Orthorhombic K3Ag6Nb2PS12 from first principles

This crystal was modelled from KAg2SbS4 (I-42m) by replacing Sb by P, then replacing 66.7% of the P by Nb in an ordered pattern.

How was it computed?
PBE: plane-wave DFT (VASP), gave the structure
HSE06@PBE: hybrid DFT (GPAW), at the PBE geometry
MACE-MPA-0: machine-learned potential, relaxed for itself

Computing times, on virtual CPUs of a shared server
Method | k-points | One run
PBE (VASP) | 3×3×3 | not given
HSE06@PBE (GPAW) | 2×2×2 | 8 min on 8 CPUs
MACE-MPA-0 | n/a | under 1 s on 1 CPU
One run is the wall time to compute the 24-atom cell from scratch, at fixed geometry with those k-points, plus any analysis of its bands, orbitals and charges, which differs between methods.

The formation energy's elemental references include orthorhombic P and the S8 molecule.

Where are the atoms?
{"space_group": "I222 (No. 23)", "abc_angstrom": [6.666, 9.016, 19.956], "angles": [90, 90, 90], "sites": [["S", "8k", 0.1915, 0.3486, 0.0986], ["S", "8k", 0.2958, 0.1487, 0.2707], ["S", "8k", 0.6813, 0.1282, 0.0614], ["K", "4i", 0, 0, 0.1671], ["K", "2c", 0, 0, 0.5], ["Ag", "8k", 0.4906, 0.2389, 0.1652], ["Ag", "4g", 0, 0.2246, 0], ["Nb", "4j", 0, 0.5, 0.165], ["P", "2b", 0.5, 0, 0]]}

What is known of its stability?
At 0 K, MACE-MPA-0 finds a vibration that is very soft or unstable.

What does the calculation predict?
Band gap (eV): PBE gives 1.04, HSE06@PBE gives 2.19
Formation energy (eV/atom): PBE gives −0.628, MACE-MPA-0 gives −0.627
Volume per atom (Å³): PBE gives 24.99, MACE-MPA-0 gives 25.10
Harmonic-mean electron mass (m_e): PBE gives 0.850

In PBE the gap is direct in this ordered cell; the valence edge is mainly S p and Ag d; the conduction edge is mainly Nb d.